Relaxed structures: Rh2Ni3

In Rh2Ni3, every Ni atom was replaced by Fe, Cu, Pd or Au. Each began in the structure of Rh2Ni3, and the atoms and the lattice relaxed within its symmetry.

Rh2Ni3 (I4/mmm), spin-polarized, relaxed in r2SCAN (our DFT code):
{"group": "I4/mmm", "cell": {"a": 2.599, "c": 17.898}, "sites": [["Ni", "2a", 0, 0, 0], ["Ni", "4e", 0, 0, 0.2033], ["Rh", "4e", 0, 0, 0.3972]]}

Rh2Ni3 (I4/mmm), spin-polarized, relaxed in SOGGA (VASP):
{"group": "I4/mmm", "cell": {"a": 2.592, "c": 17.286}, "sites": [["Ni", "2a", 0, 0, 0], ["Ni", "4e", 0, 0, 0.2034], ["Rh", "4e", 0, 0, 0.398]]}

Rh2Fe3 (I4/mmm), spin-polarized, relaxed in PBEsol (our DFT code):
{"group": "I4/mmm", "cell": {"a": 2.921, "c": 14.83}, "sites": [["Fe", "2a", 0, 0, 0], ["Fe", "4e", 0, 0, 0.2049], ["Rh", "4e", 0, 0, 0.3982]]}

Rh2Fe3 (I4/mmm), spin-polarized, relaxed in SOGGA (VASP):
{"group": "I4/mmm", "cell": {"a": 2.913, "c": 14.781}, "sites": [["Fe", "2a", 0, 0, 0], ["Fe", "4e", 0, 0, 0.2048], ["Rh", "4e", 0, 0, 0.3982]]}

Rh2Fe3 (I4/mmm), spin-polarized, relaxed in HSE06 (our DFT code):
{"group": "I4/mmm", "cell": {"a": 2.959, "c": 15.229}, "sites": [["Fe", "2a", 0, 0, 0], ["Fe", "4e", 0, 0, 0.2015], ["Rh", "4e", 0, 0, 0.4005]]}

Rh2Cu3 (I4/mmm), spin-polarized, relaxed in PBEsol (our DFT code):
{"group": "I4/mmm", "cell": {"a": 2.625, "c": 17.933}, "sites": [["Cu", "2a", 0, 0, 0], ["Cu", "4e", 0, 0, 0.2034], ["Rh", "4e", 0, 0, 0.398]]}

Rh2Cu3 (I4/mmm), spin-polarized, relaxed in SOGGA (VASP):
{"group": "I4/mmm", "cell": {"a": 2.615, "c": 17.907}, "sites": [["Cu", "2a", 0, 0, 0], ["Cu", "4e", 0, 0, 0.2033], ["Rh", "4e", 0, 0, 0.398]]}

Rh2Cu3 (I4/mmm), spin-polarized, relaxed in HSE06 (our DFT code) (doubtful):
{"group": "I4/mmm", "cell": {"a": 2.619, "c": 18.866}, "sites": [["Cu", "2a", 0, 0, 0], ["Cu", "4e", 0, 0, 0.2028], ["Rh", "4e", 0, 0, 0.3979]]}

Rh2Pd3 (I4/mmm), relaxed in PBEsol (our DFT code):
{"group": "I4/mmm", "cell": {"a": 2.72, "c": 19.095}, "sites": [["Pd", "2a", 0, 0, 0], ["Pd", "4e", 0, 0, 0.198], ["Rh", "4e", 0, 0, 0.4014]]}

Rh2Pd3 (I4/mmm), relaxed in SOGGA (VASP):
{"group": "I4/mmm", "cell": {"a": 2.709, "c": 19.019}, "sites": [["Pd", "2a", 0, 0, 0], ["Pd", "4e", 0, 0, 0.1981], ["Rh", "4e", 0, 0, 0.4013]]}

Rh2Pd3 (I4/mmm), relaxed in HSE06 (our DFT code):
{"group": "I4/mmm", "cell": {"a": 2.746, "c": 18.988}, "sites": [["Pd", "2a", 0, 0, 0], ["Pd", "4e", 0, 0, 0.1976], ["Rh", "4e", 0, 0, 0.4016]]}

Rh2Au3 (I4/mmm), spin-polarized, relaxed in PBEsol (our DFT code):
{"group": "I4/mmm", "cell": {"a": 2.794, "c": 19.978}, "sites": [["Au", "2a", 0, 0, 0], ["Au", "4e", 0, 0, 0.1963], ["Rh", "4e", 0, 0, 0.4025]]}

Rh2Au3 (I4/mmm), spin-polarized, relaxed in SOGGA (VASP):
{"group": "I4/mmm", "cell": {"a": 2.782, "c": 19.865}, "sites": [["Au", "2a", 0, 0, 0], ["Au", "4e", 0, 0, 0.1964], ["Rh", "4e", 0, 0, 0.4024]]}

Rh2Au3 (I4/mmm), spin-polarized, relaxed in HSE06 (our DFT code) (doubtful):
{"group": "I4/mmm", "cell": {"a": 2.803, "c": 20.614}, "sites": [["Au", "2a", 0, 0, 0], ["Au", "4e", 0, 0, 0.1965], ["Rh", "4e", 0, 0, 0.4018]]}

Rh2Pd3 (I4/mmm), held on the lattice of Rh2Ni3, relaxed in r2SCAN (our DFT code):
{"group": "I4/mmm", "cell": {"a": 2.599, "c": 17.897}, "sites": [["Pd", "2a", 0, 0, 0], ["Pd", "4e", 0, 0, 0.199], ["Rh", "4e", 0, 0, 0.4008]]}

Rh2Pd3 (I4/mmm), held on the lattice of Rh2Ni3, relaxed in PBEsol (our DFT code):
{"group": "I4/mmm", "cell": {"a": 2.599, "c": 17.378}, "sites": [["Pd", "2a", 0, 0, 0], ["Pd", "4e", 0, 0, 0.1992], ["Rh", "4e", 0, 0, 0.4006]]}

Rh2Pd3 (I4/mmm), held on the lattice of Rh2Ni3, relaxed in SOGGA (VASP):
{"group": "I4/mmm", "cell": {"a": 2.592, "c": 17.29}, "sites": [["Pd", "2a", 0, 0, 0], ["Pd", "4e", 0, 0, 0.1992], ["Rh", "4e", 0, 0, 0.4005]]}

Rh2Pd3 (I4/mmm), held on the lattice of Rh2Ni3, relaxed in HSE06 (our DFT code):
{"group": "I4/mmm", "cell": {"a": 2.683, "c": 17.395}, "sites": [["Pd", "2a", 0, 0, 0], ["Pd", "4e", 0, 0, 0.199], ["Rh", "4e", 0, 0, 0.4006]]}
